Relaxed structures: Zn2SSe

One point defect at a time was put into Zn2SSe: Zn vacancy (next to 1 S and 3 Se); Zn vacancy (next to 3 S and 1 Se); S-on-Se antisite. The perfect cell has 28 atoms. Its lattice was held, and the atoms relaxed.

A neutral Zn vacancy (next to 1 S and 3 Se) in Zn2SSe (R3m), 28-atom cell, relaxed in PBEsol (VASP):
{"group": "R3", "cell": {"a": 10.285, "c": 19.065}, "sites": [["S", "3a", 0, 0, 0.9782], ["S", "9b", 0.0487, 0.8093, 0.6489], ["S", "9b", 0.1421, 0.4274, 0.983], ["Se", "3a", 0, 0, 0.4816], ["Se", "9b", 0.0517, 0.8109, 0.1486], ["Se", "9b", 0.1604, 0.4523, 0.483], ["Zn", "3a", 0, 0, 0.352], ["Zn", "9b", 0.045, 0.8161, 0.0187], ["Zn", "9b", 0.0582, 0.8115, 0.5271], ["Zn", "9b", 0.1393, 0.4194, 0.8609], ["Zn", "9b", 0.1436, 0.4288, 0.3554]]}

A neutral Zn vacancy (next to 3 S and 1 Se) in Zn2SSe (R3m), 28-atom cell, spin-polarized, relaxed in PBEsol (VASP):
{"group": "R3", "cell": {"a": 10.285, "c": 19.065}, "sites": [["S", "3a", 0, 0, 0.4116], ["S", "9b", 0.0441, 0.8074, 0.078], ["S", "9b", 0.1434, 0.4295, 0.4132], ["Se", "3a", 0, 0, 0.9006], ["Se", "9b", 0.0468, 0.8097, 0.5768], ["Se", "9b", 0.143, 0.4274, 0.9099], ["Zn", "3a", 0, 0, 0.2907], ["Zn", "9b", 0.044, 0.8155, 0.9563], ["Zn", "9b", 0.0534, 0.8115, 0.4466], ["Zn", "9b", 0.1356, 0.4252, 0.7798], ["Zn", "9b", 0.142, 0.4281, 0.2945]]}

A neutral S-on-Se antisite in Zn2SSe (R3m), 28-atom cell, relaxed in PBEsol (VASP):
{"group": "R3", "cell": {"a": 10.285, "c": 19.065}, "sites": [["S", "3a", 0, 0, 0.1959], ["S", "3a", 0, 0, 0.6968], ["S", "9b", 0.047, 0.8105, 0.3625], ["S", "9b", 0.1442, 0.43, 0.6978], ["Se", "9b", 0.0496, 0.8094, 0.8623], ["Se", "9b", 0.1424, 0.4266, 0.1962], ["Zn", "3a", 0, 0, 0.0723], ["Zn", "3a", 0, 0, 0.5751], ["Zn", "9b", 0.0454, 0.8163, 0.2403], ["Zn", "9b", 0.0469, 0.8085, 0.7339], ["Zn", "9b", 0.1424, 0.4287, 0.0679], ["Zn", "9b", 0.1447, 0.4287, 0.5758]]}
